Relaxed structures: ZrCu2Sn

In ZrCu2Sn, one Zr atom in 8 was replaced by Sc, Hf or Ta. All runs used one cell of 32 atoms, in which the atoms and the lattice relaxed.

ZrCu2Sn (P63/mmc), relaxed in HSE06:
{"group": "P6_3/mmc", "cell": {"a": 4.3, "c": 8.462}, "sites": [["Cu", "4f", "1/3", "2/3", 0.1022], ["Sn", "2a", 0, 0, 0], ["Zr", "2d", "1/3", "2/3", 0.75]]}

Sc substituting for Zr in ZrCu2Sn (P63/mmc), 1 in 8, relaxed in r2SCAN:
{"group": "P-6m2", "cell": {"a": 8.591, "c": 8.423}, "sites": [["Cu", "2g", 0, 0, 0.1483], ["Cu", "2i", "2/3", "1/3", 0.3532], ["Cu", "6n", 0.0001, 0.5001, 0.147], ["Cu", "6n", 0.1662, 0.3323, 0.353], ["Sc", "1b", 0, 0, 0.5], ["Sn", "2h", "1/3", "2/3", 0.2498], ["Sn", "6n", 0.3338, 0.1669, 0.2496], ["Zr", "1e", "2/3", "1/3", 0], ["Zr", "3j", 0.1663, 0.3326, 0], ["Zr", "3k", 0.0014, 0.5007, 0.5]]}

Sc substituting for Zr in ZrCu2Sn (P63/mmc), 1 in 8, relaxed in PBEsol:
{"group": "P-6m2", "cell": {"a": 8.558, "c": 8.303}, "sites": [["Cu", "2g", 0, 0, 0.3524], ["Cu", "2h", "1/3", "2/3", 0.1489], ["Cu", "6n", 0.001, 0.5005, 0.3522], ["Cu", "6n", 0.3334, 0.1667, 0.1478], ["Sc", "1d", "1/3", "2/3", 0.5], ["Sn", "2i", "2/3", "1/3", 0.2499], ["Sn", "6n", 0.1665, 0.3329, 0.2497], ["Zr", "1a", 0, 0, 0], ["Zr", "3j", 0.0006, 0.5003, 0], ["Zr", "3k", 0.3347, 0.1673, 0.5]]}

Sc substituting for Zr in ZrCu2Sn (P63/mmc), 1 in 8, relaxed in HSE06:
{"group": "P-6m2", "cell": {"a": 8.607, "c": 8.45}, "sites": [["Cu", "2g", 0, 0, 0.3526], ["Cu", "2i", "2/3", "1/3", 0.1491], ["Cu", "6n", 0.1668, 0.3336, 0.1476], ["Cu", "6n", 0.5007, 0.0013, 0.3522], ["Sc", "1f", "2/3", "1/3", 0.5], ["Sn", "2h", "1/3", "2/3", 0.25], ["Sn", "6n", 0.3324, 0.1662, 0.2489], ["Zr", "1a", 0, 0, 0], ["Zr", "3j", 0.5004, 0.0007, 0], ["Zr", "3k", 0.1675, 0.3351, 0.5]]}

Hf substituting for Zr in ZrCu2Sn (P63/mmc), 1 in 8, relaxed in r2SCAN:
{"group": "P-6m2", "cell": {"a": 8.581, "c": 8.432}, "sites": [["Cu", "2g", 0, 0, 0.1489], ["Cu", "2i", "2/3", "1/3", 0.3532], ["Cu", "6n", 0.0006, 0.5003, 0.1472], ["Cu", "6n", 0.1652, 0.3304, 0.3535], ["Hf", "1b", 0, 0, 0.5], ["Sn", "2h", "1/3", "2/3", 0.2517], ["Sn", "6n", 0.3339, 0.167, 0.2494], ["Zr", "1e", "2/3", "1/3", 0], ["Zr", "3j", 0.1667, 0.3333, 0], ["Zr", "3k", 0.0007, 0.5003, 0.5]]}

Hf substituting for Zr in ZrCu2Sn (P63/mmc), 1 in 8, relaxed in PBEsol:
{"group": "P-6m2", "cell": {"a": 8.552, "c": 8.31}, "sites": [["Cu", "2g", 0, 0, 0.3506], ["Cu", "2i", "2/3", "1/3", 0.1476], ["Cu", "6n", 0.0006, 0.5003, 0.352], ["Cu", "6n", 0.1654, 0.3307, 0.1475], ["Hf", "1a", 0, 0, 0], ["Sn", "2h", "1/3", "2/3", 0.2484], ["Sn", "6n", 0.3339, 0.167, 0.2507], ["Zr", "1f", "2/3", "1/3", 0.5], ["Zr", "3j", 0.0006, 0.5003, 0], ["Zr", "3k", 0.1667, 0.3334, 0.5]]}

Hf substituting for Zr in ZrCu2Sn (P63/mmc), 1 in 8, relaxed in HSE06:
{"group": "P-6m2", "cell": {"a": 8.596, "c": 8.46}, "sites": [["Cu", "2g", 0, 0, 0.1491], ["Cu", "2i", "2/3", "1/3", 0.3524], ["Cu", "6n", 0.0005, 0.5003, 0.1478], ["Cu", "6n", 0.1656, 0.3312, 0.3526], ["Hf", "1b", 0, 0, 0.5], ["Sn", "2h", "1/3", "2/3", 0.2514], ["Sn", "6n", 0.3339, 0.1669, 0.2493], ["Zr", "1e", "2/3", "1/3", 0], ["Zr", "3j", 0.1667, 0.3335, 0], ["Zr", "3k", 0.0006, 0.5003, 0.5]]}

Ta substituting for Zr in ZrCu2Sn (P63/mmc), 1 in 8, relaxed in r2SCAN:
{"group": "P-6m2", "cell": {"a": 8.58, "c": 8.383}, "sites": [["Cu", "2g", 0, 0, 0.3484], ["Cu", "2i", "2/3", "1/3", 0.1473], ["Cu", "6n", 0.0006, 0.5003, 0.3522], ["Cu", "6n", 0.163, 0.3259, 0.1455], ["Sn", "2h", "1/3", "2/3", 0.2462], ["Sn", "6n", 0.3333, 0.1666, 0.2499], ["Ta", "1a", 0, 0, 0], ["Zr", "1f", "2/3", "1/3", 0.5], ["Zr", "3j", 0.0005, 0.5002, 0], ["Zr", "3k", 0.167, 0.334, 0.5]]}

Ta substituting for Zr in ZrCu2Sn (P63/mmc), 1 in 8, relaxed in PBEsol:
{"group": "P-6m2", "cell": {"a": 8.55, "c": 8.264}, "sites": [["Cu", "2g", 0, 0, 0.3481], ["Cu", "2i", "2/3", "1/3", 0.148], ["Cu", "6n", 0.0006, 0.5003, 0.3514], ["Cu", "6n", 0.1633, 0.3265, 0.1466], ["Sn", "2h", "1/3", "2/3", 0.2462], ["Sn", "6n", 0.3334, 0.1667, 0.2501], ["Ta", "1a", 0, 0, 0], ["Zr", "1f", "2/3", "1/3", 0.5], ["Zr", "3j", 0.0005, 0.5003, 0], ["Zr", "3k", 0.1671, 0.3342, 0.5]]}

Ta substituting for Zr in ZrCu2Sn (P63/mmc), 1 in 8, relaxed in HSE06:
{"group": "P-6m2", "cell": {"a": 8.59, "c": 8.41}, "sites": [["Cu", "2g", 0, 0, 0.3517], ["Cu", "2i", "2/3", "1/3", 0.1516], ["Cu", "6n", 0.1669, 0.3337, 0.1485], ["Cu", "6n", 0.503, 0.006, 0.3538], ["Sn", "2h", "1/3", "2/3", 0.2534], ["Sn", "6n", 0.334, 0.167, 0.2507], ["Ta", "1f", "2/3", "1/3", 0.5], ["Zr", "1a", 0, 0, 0], ["Zr", "3j", 0.0008, 0.5004, 0], ["Zr", "3k", 0.1666, 0.3332, 0.5]]}
